Zn3In2 (R-3m)

This crystal was derived from Li3In2 (R-3m) by replacing Li by Zn.

Method
PBE: plane-wave DFT (VASP), gave the structure
PET-OMat-S: machine-learned potential, relaxed for itself

Computing times, on virtual CPUs of a shared server
Method | k-points | One run
PBE (VASP) | 9×9×9 | 4 min on 1 CPU
PET-OMat-S | n/a | under 1 s on 1 CPU
One run is the wall time to compute the 5-atom cell from scratch, at fixed geometry with those k-points, plus any analysis of its bands, orbitals and charges, which differs between methods.

The cell's proportions changed by 57% as it relaxed. A machine-learned potential finds that this structure, once disturbed, distorts and gains at least 15 meV per atom. The plasma energy is the unscreened one, from the bands' slopes on the Fermi surface, which was sampled on a fine grid of its own, and not on the k-mesh. It is not the plasmon's energy, which is shifted by transitions between bands. Among metals that have been measured, Drude fits to optical data mostly come within 10% of such values for simple and noble metals. They are up to about 40% lower for transition metals and their compounds, and lower still for strongly correlated ones. The mean over directions is a root mean square. The product ρλ of resistivity and mean free path follows from the Fermi surface alone, which was sampled on a fine grid of its own, and not on the k-mesh. It assumes one mean free path λ for all electrons, and gives neither ρ nor λ by itself. The smaller it is, the less resistivity a thin film's or wire's surfaces add. As a guide to real films it is rough: among metals that have been measured, fits to resistivity against thickness match it for some, and are larger for most, at times tenfold. The mean over directions is a harmonic one.

Properties
Method | Formation energy (eV/atom) | Volume per atom (Å³) | Drude plasma energy (mean over directions), in eV | Resistivity times mean free path, ρλ (mean over directions), in 10⁻¹⁶ Ω m²
PBE | 0.081 | 21.62 | 7.64 | 10.6
PET-OMat-S | 0.070 | 21.43 | n/a | n/a

It has no band gap in PBE. Local-orbital vdW-DF-C09 in the program SIESTA disagrees on the volume per atom, giving 19.87 Å³.

Stability
At 0 K, PET-OMat-S finds a vibration that is very soft or unstable. In PBE it is unstable against its elements.

Structure
The crystal is trigonal, R-3m (No. 166, hexagonal axes), with a = 4.267 Å, c = 20.565 Å. Its sites are Zn 6c (0, 0, 0.3694), 3a (0, 0, 0); In 6c (0, 0, 0.2161).